Relaxed structures: SrWO4

In SrWO4, one W atom in 4 was replaced by Ni, Ga or Pt. All runs used one cell of 24 atoms, in which the atoms and the lattice relaxed.

Ni substituting for W in SrWO4 (C2/c), 1 in 4, spin-polarized, relaxed in r2SCAN:
24
Lattice="2.7048 2.7036 -5.9999 -2.7048 -2.7036 -5.9999 -5.4141 5.4119 0" pbc="T T T"
O -3.977 4.655 -10.015
O -1.353 0.701 -9.791
Ni -2.706 0.001 -8.995
Sr -0.001 2.705 -8.935
O -2.009 -1.352 -8.197
O -3.403 1.354 -8.197
O -1.956 4.14 -8.011
O -3.461 6.681 -8.011
O -4.718 4.124 -7.027
O -0.754 1.324 -6.903
Sr -2.698 -2.695 -6.003
Sr -2.714 2.697 -6.003
W -5.4 5.417 -5.994
W -0.017 5.404 -5.994
O -1.346 4.672 -5.072
O -4.07 6.15 -5.072
O -1.274 -0.72 -4.983
O -4.138 0.723 -4.983
O -4.144 3.463 -4.015
O -1.354 2.005 -3.791
Sr -2.708 5.411 -3.059
W -5.413 2.707 -3.013
O -3.403 3.994 -1.027
O -1.953 1.382 -0.903

Ni substituting for W in SrWO4 (C2/c), 1 in 4, spin-polarized, relaxed in PBEsol (doubtful: it relaxed to a cell whose proportions differ from the given one's by over 8%):
24
Lattice="2.6924 2.6912 -5.9378 -2.6924 -2.6912 -5.9378 -5.3893 5.3869 0" pbc="T T T"
O -3.962 4.619 -9.923
O -1.375 0.732 -9.727
Ni -2.694 0.001 -8.899
Sr -0.001 2.692 -8.855
O -1.96 -1.312 -8.066
O -3.427 1.315 -8.066
O -1.931 4.117 -7.92
O -3.461 6.655 -7.92
O -4.665 4.104 -6.964
O -0.757 1.323 -6.847
Sr -2.693 -2.685 -5.94
Sr -2.694 2.687 -5.94
W -5.375 5.39 -5.934
W -0.017 5.381 -5.934
O -1.339 4.64 -5.001
O -4.053 6.132 -5.001
O -1.273 -0.74 -4.93
O -4.114 0.743 -4.93
O -4.122 3.461 -3.985
O -1.319 1.961 -3.789
W -5.388 2.695 -2.983
Sr -2.696 5.386 -3.017
O -3.419 3.977 -1.026
O -1.937 1.371 -0.909

Ni substituting for W in SrWO4 (C2/c), 1 in 4, spin-polarized, relaxed in r2SCAN+rVV10:
24
Lattice="2.6919 2.6904 -5.9516 -2.6919 -2.6904 -5.9516 -5.3891 5.3863 0" pbc="T T T"
O -3.956 4.618 -9.943
O -1.35 0.705 -9.727
Ni -2.693 0.001 -8.924
Sr -0.001 2.692 -8.866
O -1.989 -1.339 -8.116
O -3.397 1.341 -8.116
O -1.932 4.122 -7.938
O -3.46 6.648 -7.938
O -4.677 4.1 -6.977
O -0.758 1.314 -6.857
Sr -2.687 -2.678 -5.955
Sr -2.7 2.681 -5.955
W -5.372 5.388 -5.946
W -0.02 5.381 -5.946
O -1.34 4.638 -5.021
O -4.052 6.132 -5.021
O -1.268 -0.73 -4.937
O -4.118 0.733 -4.937
O -4.127 3.461 -3.992
O -1.344 1.988 -3.775
W -5.388 2.695 -2.989
Sr -2.696 5.385 -3.031
O -3.407 3.979 -1.025
O -1.937 1.379 -0.905

Ga substituting for W in SrWO4 (C2/c), 1 in 4, spin-polarized, relaxed in r2SCAN:
24
Lattice="2.712 2.7159 -6.0009 -2.712 -2.7159 -6.0009 -5.4312 5.4388 0" pbc="T T T"
O -3.999 4.693 -9.999
O -1.35 0.78 -9.936
Sr -0.002 2.718 -8.956
Ga -2.714 0.002 -8.938
O -1.869 -1.341 -8.028
O -3.559 1.345 -8.028
O -1.964 4.157 -8.011
O -3.471 6.718 -8.011
O -0.797 1.297 -6.98
O -4.685 4.167 -7.008
W -0.002 0.017 -6.022
Sr -2.751 2.69 -6.022
Sr -8.108 2.752 -6.022
O -1.285 4.647 -5.062
O -4.15 6.228 -5.062
O -1.253 -0.709 -4.974
O -4.175 0.712 -4.974
O -4.148 3.465 -3.998
O -1.366 1.939 -3.935
W -5.429 2.721 -3.002
Sr -2.717 5.437 -3.043
O -1.919 1.423 -0.979
O -3.462 3.992 -1.007
W -2.714 2.702 -0.022

Ga substituting for W in SrWO4 (C2/c), 1 in 4, spin-polarized, relaxed in PBEsol (doubtful: it relaxed to a cell whose proportions differ from the given one's by over 8%):
24
Lattice="2.687 2.707 -5.9103 -2.687 -2.707 -5.9103 -5.394 5.434 0" pbc="T T T"
O -3.973 4.671 -9.855
O -1.382 0.857 -9.839
W -2.702 5.429 -8.851
Ga -2.692 0.005 -8.846
Sr -0.005 2.712 -8.844
O -1.793 -1.277 -7.855
O -3.591 1.287 -7.855
O -1.936 4.147 -7.863
O -3.468 6.711 -7.863
O -0.819 1.305 -6.887
O -4.636 4.177 -6.93
Sr -2.675 -2.675 -5.906
W -0.023 0.016 -5.936
Sr -2.709 2.685 -5.906
O -1.276 4.644 -4.97
O -4.128 6.214 -4.97
O -1.253 -0.757 -4.892
O -4.131 0.767 -4.892
O -1.315 1.86 -3.929
O -4.118 3.48 -3.944
Sr -2.702 5.429 -2.991
O -1.878 1.412 -0.976
O -3.455 3.974 -1.02
W -2.674 2.701 -0.025

Ga substituting for W in SrWO4 (C2/c), 1 in 4, spin-polarized, relaxed in r2SCAN+rVV10:
24
Lattice="2.6806 2.7078 -5.9384 -2.6806 -2.7078 -5.9384 -5.3923 5.4466 0" pbc="T T T"
O -3.975 4.688 -9.903
O -1.357 0.789 -9.841
Sr -0.008 2.716 -8.874
W -2.704 5.439 -8.9
Ga -2.688 0.008 -8.792
O -1.785 -1.292 -7.884
O -3.592 1.308 -7.884
O -1.931 4.161 -7.919
O -3.477 6.717 -7.919
O -4.61 4.174 -6.957
O -0.819 1.298 -6.929
W -0.016 0.004 -5.99
Sr -2.726 2.7 -5.961
Sr -8.043 2.762 -5.961
O -1.257 4.644 -5.008
O -4.151 6.234 -5.008
O -1.246 -0.727 -4.923
O -4.131 0.742 -4.923
O -4.114 3.482 -3.965
O -1.339 1.934 -3.903
Sr -2.704 5.439 -3.014
O -1.878 1.426 -0.991
O -3.479 3.996 -1.019
W -2.68 2.719 -0.051

Pt substituting for W in SrWO4 (C2/c), 1 in 4, spin-polarized, relaxed in r2SCAN:
24
Lattice="2.4345 2.7621 -5.7911 -2.4345 -2.7621 -5.7911 -5.3528 6.0088 0" pbc="T T T"
O -3.932 5.094 -9.591
O -1.454 0.89 -9.482
W -2.797 5.888 -8.491
Pt -2.555 0.121 -8.184
O -1.371 -1.297 -7.669
O -3.74 1.539 -7.669
O -1.766 4.619 -7.674
O -3.829 7.156 -7.674
O -1.169 1.161 -6.855
O -4.327 4.59 -6.788
W -5.428 5.848 -6.076
Sr 2.342 2.708 -5.722
Sr -2.584 3.059 -5.722
O -1.265 5.055 -4.997
O -4.33 6.72 -4.997
O -1.18 -0.891 -4.902
O -3.931 1.134 -4.902
O -4.098 3.919 -3.8
O -1.222 2.114 -3.691
Sr -2.797 5.888 -3.014
Sr -2.555 0.121 -2.948
O -1.508 1.843 -1.064
O -3.702 4.424 -0.997
W -2.601 3.165 -0.285

Pt substituting for W in SrWO4 (C2/c), 1 in 4, spin-polarized, relaxed in PBEsol:
24
Lattice="2.3738 2.7504 -5.724 -2.3738 -2.7504 -5.724 -5.3196 6.072 0" pbc="T T T"
O -1.441 0.942 -9.398
O -3.89 5.13 -9.445
W -2.803 5.929 -8.296
Pt -2.517 0.143 -8.093
O -1.236 -1.212 -7.606
O -3.798 1.498 -7.606
O -1.664 4.66 -7.56
O -3.941 7.199 -7.56
O -1.223 1.201 -6.76
O -4.185 4.693 -6.723
W -5.352 5.959 -6.06
Sr 2.3 2.717 -5.629
Sr -2.586 3.07 -5.629
O -1.116 -0.874 -4.878
O -3.918 1.159 -4.878
O -1.313 5.04 -4.917
O -4.293 6.818 -4.917
O -1.219 2.094 -3.674
O -4.09 3.978 -3.721
Sr -2.803 5.929 -2.988
Sr -2.517 0.143 -2.941
O -1.437 1.835 -1.036
O -3.794 4.415 -0.999
W -2.627 3.149 -0.336

Pt substituting for W in SrWO4 (C2/c), 1 in 4, spin-polarized, relaxed in r2SCAN+rVV10:
24
Lattice="2.3954 2.7515 -5.716 -2.3954 -2.7515 -5.716 -5.3327 6.0439 0" pbc="T T T"
O -3.907 5.115 -9.46
O -1.451 0.918 -9.388
W -2.802 5.909 -8.333
Pt -2.531 0.135 -8.083
O -1.301 -1.254 -7.58
O -3.761 1.525 -7.58
O -1.709 4.641 -7.562
O -3.894 7.176 -7.562
O -1.189 1.187 -6.755
O -4.244 4.654 -6.71
W -5.379 5.913 -6.02
Sr 2.316 2.713 -5.645
Sr -2.587 3.06 -5.645
O -1.297 5.042 -4.906
O -4.306 6.775 -4.906
O -1.14 -0.875 -4.844
O -3.922 1.145 -4.844
O -1.216 2.104 -3.672
O -4.092 3.951 -3.744
Sr -2.802 5.909 -2.978
Sr -2.531 0.135 -2.913
O -1.477 1.834 -1.039
O -3.755 4.412 -0.994
W -2.62 3.153 -0.304
